Relaxed structures: Nb14PtSn

One point defect at a time was put into Nb14PtSn: Pt-on-Nb antisite (site 2 of 6); Nb vacancy (site 3 of 6); Sn-on-Nb antisite (site 5 of 6). The perfect cell has 32 atoms. Its lattice was held, and the atoms relaxed.

Nb14PtSn (Cmmm), relaxed in PBEsol:
{"group": "Cmmm", "cell": {"a": 6.781, "b": 9.166, "c": 9.022}, "sites": [["Nb", "2a", 0, 0, 0], ["Nb", "2b", 0, 0.5, 0], ["Nb", "4e", 0.25, 0.25, 0], ["Nb", "4f", 0.25, 0.25, 0.5], ["Nb", "8n", 0, 0.2463, 0.2561], ["Nb", "8o", 0.2412, 0.5, 0.2471], ["Pt", "2c", 0, 0.5, 0.5], ["Sn", "2d", 0, 0, 0.5]]}

A neutral Pt-on-Nb antisite (site 2 of 6) in Nb14PtSn (Cmmm), 32-atom cell, relaxed in r2SCAN (doubtful: the result may have an error that comes from the set-up or the analysis):
{"group": "Immm", "cell": {"a": 6.863, "b": 9.232, "c": 18.187}, "sites": [["Nb", "2a", 0, 0, 0], ["Nb", "2c", 0, 0, 0.5], ["Nb", "2d", 0, 0.5, 0], ["Nb", "8k", 0.25, 0.25, 0.25], ["Nb", "8l", 0, 0.2447, 0.1278], ["Nb", "8l", 0, 0.2499, 0.3731], ["Nb", "8m", 0.2438, 0.5, 0.375], ["Nb", "8m", 0.2439, 0.5, 0.1235], ["Nb", "8n", 0.2478, 0.25, 0], ["Pt", "2b", 0, 0.5, 0.5], ["Pt", "4j", 0, 0.5, 0.2499], ["Sn", "4i", 0, 0, 0.251]]}

A neutral Pt-on-Nb antisite (site 2 of 6) in Nb14PtSn (Cmmm), 32-atom cell, relaxed in PBEsol (doubtful: the result may have an error that comes from the set-up or the analysis):
{"group": "Immm", "cell": {"a": 6.781, "b": 9.166, "c": 18.043}, "sites": [["Nb", "2a", 0, 0, 0], ["Nb", "2c", 0, 0, 0.5], ["Nb", "2d", 0, 0.5, 0], ["Nb", "8k", 0.25, 0.25, 0.25], ["Nb", "8l", 0, 0.2455, 0.1277], ["Nb", "8l", 0, 0.2507, 0.3735], ["Nb", "8m", 0.2444, 0.5, 0.1231], ["Nb", "8m", 0.2449, 0.5, 0.3751], ["Nb", "8n", 0.2475, 0.2499, 0], ["Pt", "2b", 0, 0.5, 0.5], ["Pt", "4j", 0, 0.5, 0.2496], ["Sn", "4i", 0, 0, 0.2514]]}

A neutral Nb vacancy (site 3 of 6) in Nb14PtSn (Cmmm), 32-atom cell, relaxed in r2SCAN:
{"group": "C2/m", "cell": {"a": 11.504, "b": 18.187, "c": 6.863, "beta": 126.63}, "sites": [["Nb", "2a", 0, 0, 0], ["Nb", "2b", 0, 0.5, 0], ["Nb", "2c", 0, 0, 0.5], ["Nb", "4g", 0, 0.2509, 0], ["Nb", "4h", 0, 0.2525, 0.5], ["Nb", "4i", 0.2442, 0.5, 0.4964], ["Nb", "4i", 0.2445, 0.5, 0.9901], ["Nb", "8j", 0.0036, 0.1269, 0.753], ["Nb", "8j", 0.0049, 0.3737, 0.7557], ["Nb", "8j", 0.2473, 0.1249, 0.2588], ["Nb", "8j", 0.2499, 0.377, 0.2588], ["Pt", "4f", 0.25, 0.25, 0.5], ["Sn", "4e", 0.25, 0.25, 0]]}

A neutral Nb vacancy (site 3 of 6) in Nb14PtSn (Cmmm), 32-atom cell, relaxed in PBEsol:
{"group": "C2/m", "cell": {"a": 11.402, "b": 18.043, "c": 6.781, "beta": 126.49}, "sites": [["Nb", "2a", 0, 0, 0], ["Nb", "2b", 0, 0.5, 0], ["Nb", "2c", 0, 0, 0.5], ["Nb", "4g", 0, 0.2507, 0], ["Nb", "4h", 0, 0.2521, 0.5], ["Nb", "4i", 0.244, 0.5, 0.4967], ["Nb", "4i", 0.2446, 0.5, 0.9908], ["Nb", "8j", 0.0031, 0.1266, 0.7524], ["Nb", "8j", 0.0039, 0.3737, 0.755], ["Nb", "8j", 0.2479, 0.1243, 0.2582], ["Nb", "8j", 0.2498, 0.3772, 0.258], ["Pt", "4f", 0.25, 0.25, 0.5], ["Sn", "4e", 0.25, 0.25, 0]]}

A neutral Sn-on-Nb antisite (site 5 of 6) in Nb14PtSn (Cmmm), 32-atom cell, relaxed in r2SCAN:
32
Lattice="6.8633 0 0 0 -9.2324 0 -3.4316 4.6162 -9.0935" pbc="T T T"
Nb 0 0.036 -9.051
Nb 3.432 0.001 -9.083
Nb 0 4.59 -9.067
Sn 0 2.31 -6.957
Nb -1.678 -4.548 -6.83
Nb 1.678 -4.548 -6.83
Nb -1.796 -0.02 -6.81
Nb 1.796 -0.02 -6.81
Nb 0 -2.259 -6.745
Nb 3.432 -2.336 -6.744
Nb 3.432 2.362 -6.747
Sn 3.432 -4.668 -4.539
Pt 0 -4.564 -4.515
Nb 1.756 -2.314 -4.528
Nb 5.107 -2.314 -4.528
Sn 0 -0.075 -4.488
Pt 3.432 0.011 -4.514
Nb -1.676 2.285 -4.54
Nb 1.676 2.285 -4.54
Nb 0 -2.293 -2.37
Nb 0 -6.96 -2.347
Nb 3.432 -6.883 -2.321
Nb 3.432 -2.364 -2.339
Nb 1.677 -4.65 -2.233
Nb 5.187 -4.65 -2.233
Nb 1.8 0.014 -2.238
Nb 5.064 0.014 -2.238
Nb 1.631 -2.311 -0.1
Nb 5.232 -2.311 -0.1
Nb 1.736 -6.917 0
Nb 5.128 -6.917 0
Nb 0 0.003 -0.017

A neutral Sn-on-Nb antisite (site 5 of 6) in Nb14PtSn (Cmmm), 32-atom cell, relaxed in PBEsol:
32
Lattice="6.7808 0 0 0 -9.1661 0 -3.3904 4.5831 -9.0217" pbc="T T T"
Nb 0 0.04 -8.979
Nb 3.39 0 -9.014
Nb 0 4.558 -8.997
Sn 0 2.297 -6.893
Nb -1.667 -4.514 -6.784
Nb 1.667 -4.514 -6.784
Nb -1.771 -0.023 -6.762
Nb 1.771 -0.023 -6.762
Nb 3.39 -2.312 -6.699
Nb 0 -2.249 -6.699
Nb 3.39 2.34 -6.695
Sn 3.39 -4.632 -4.502
Pt 0 -4.533 -4.482
Nb 1.733 -2.299 -4.493
Nb 5.048 -2.299 -4.493
Sn 0 -0.07 -4.458
Pt 3.39 0.01 -4.479
Nb -1.661 2.267 -4.503
Nb 1.661 2.267 -4.503
Nb 0 -2.282 -2.351
Nb 0 -6.906 -2.325
Nb 3.39 -6.837 -2.293
Nb 3.39 -2.34 -2.315
Nb 1.658 -4.615 -2.211
Nb 5.123 -4.615 -2.211
Nb 1.771 0.014 -2.214
Nb 5.01 0.014 -2.214
Nb 1.612 -2.294 -0.097
Nb 5.169 -2.294 -0.097
Nb 1.713 -6.868 -0.001
Nb 5.068 -6.868 -0.001
Nb 0 0.002 -0.018
